Cubic Mn4CoCu7Al4 from first principles

Mn4CoCu7Al4 was modelled from MnCo2Al (Fm-3m) by replacing 87.5% of the Co by Cu in an ordered pattern.

How was it computed?
PBEsol: plane-wave DFT (VASP), gave the structure
MACE-MPA-0: machine-learned potential, relaxed for itself
r2SCAN: meta-GGA DFT (VASP), at the PBEsol geometry

Computing times, on virtual CPUs of a shared Intel Xeon server
Method | k-points | One run
PBEsol (VASP) | 6×6×6 | not given
r2SCAN (VASP) | 6×6×6 | not given
MACE-MPA-0 | n/a | under 1 s on 1 CPU
PBEsol+DMFT (w2dynamics) | 8×8×8 | 7.2 min on 16 CPUs
One run is the wall time to compute the 16-atom cell from scratch, at fixed geometry with those k-points, plus any analysis of its bands, orbitals and charges, which differs between methods. DMFT's k-points and times are for primitive cells, which can have fewer atoms, and one run covers its bands and all the iterations of its loop.

The formation energy's elemental references include antiferromagnetic fcc Mn. Bulk Mn4CoCu7Al4 was computed with parallel spins. At its relaxed geometry under PBEsol, one antiparallel start ends about 75 meV per magnetic atom higher, and no other order was tried.

Where are the atoms?
data_Mn4CoCu7Al4
_symmetry_space_group_name_H-M 'P-43m'
_symmetry_Int_Tables_number 215
_cell_length_a 5.816
_cell_length_b 5.816
_cell_length_c 5.816
_cell_angle_alpha 90
_cell_angle_beta 90
_cell_angle_gamma 90
loop_
_atom_site_label
_atom_site_fract_x
_atom_site_fract_y
_atom_site_fract_z
Al1 0.2477 0.2477 0.2477
Mn1 0.2461 0.2461 0.7539
Co1 0 0 0
Cu1 0 0.5 0.5
Cu2 0.5 0.5 0.5
Cu3 0 0 0.5

What is known of its stability?
At 0 K, MACE-MPA-0 finds no imaginary vibration at the zone centre. Its PBEsol energy of mixing from MnCo2Al and MnCu2Al in the Fm-3m structure is +11 meV/atom.

What does the calculation predict?
Property | PBEsol | MACE-MPA-0 | r2SCAN
Formation energy (eV/atom) | −0.125 | −0.169 | n/a
Spin moment per atom (μB) | 0.88 | n/a | 1.01
Volume per atom (Å³) | 12.30 | 12.89 | n/a
Bulk modulus (GPa) | n/a | 124 | n/a

It has no band gap in PBEsol. Dynamical mean-field theory (PBEsol+DMFT in w2dynamics; U = 7.3 eV and J = 0.88 eV on Co d; U = 6 eV and J = 0.76 eV on Mn d) describes the paramagnet at 600 K. Such results depend on U and J. The paramagnet is a bad metal, in which d electrons of Mn scatter too strongly to form quasiparticles, so it has no mass enhancement. It has unscreened d moments of up to 3.2 μB.